Relaxed structures: Ga3AlSb2As2

The amount of Zn in Ga3AlSb2As2 was varied, by putting it in place of one Ga atom (next to 4 As) in cells of 32 and 16 atoms. In each cell the atoms and the lattice relaxed.

Zn substituting for Ga (next to 4 As) in Ga3AlSb2As2 (P-4m2), 8.33% Zn, relaxed in PBEsol (GPAW):
{"group": "I-4m2", "cell": {"a": 8.328, "c": 23.75}, "sites": [["Al", "2a", 0, 0, 0], ["Al", "2b", 0, 0, 0.5], ["Al", "4f", 0, 0.5, 0.0013], ["As", "8i", 0, 0.2493, 0.6923], ["As", "8i", 0, 0.2529, 0.1932], ["Ga", "2d", 0, 0.5, 0.75], ["Ga", "4e", 0, 0, 0.2481], ["Ga", "16j", 0.2475, 0.248, 0.1352], ["Sb", "8i", 0, 0.2489, 0.4317], ["Sb", "8i", 0, 0.2516, 0.9332], ["Zn", "2c", 0, 0.5, 0.25]]}

Zn substituting for Ga (next to 4 As) in Ga3AlSb2As2 (P-4m2), 16.7% Zn, relaxed in PBEsol (GPAW):
{"group": "I-42m", "cell": {"a": 5.887, "c": 23.682}, "sites": [["Al", "4e", 0, 0, 0.2506], ["As", "8i", 0.2481, 0.2481, 0.9434], ["Ga", "2b", 0, 0, 0.5], ["Ga", "8h", 0, 0.5, 0.1137], ["Sb", "8i", 0.2487, 0.2487, 0.1822], ["Zn", "2a", 0, 0, 0]]}
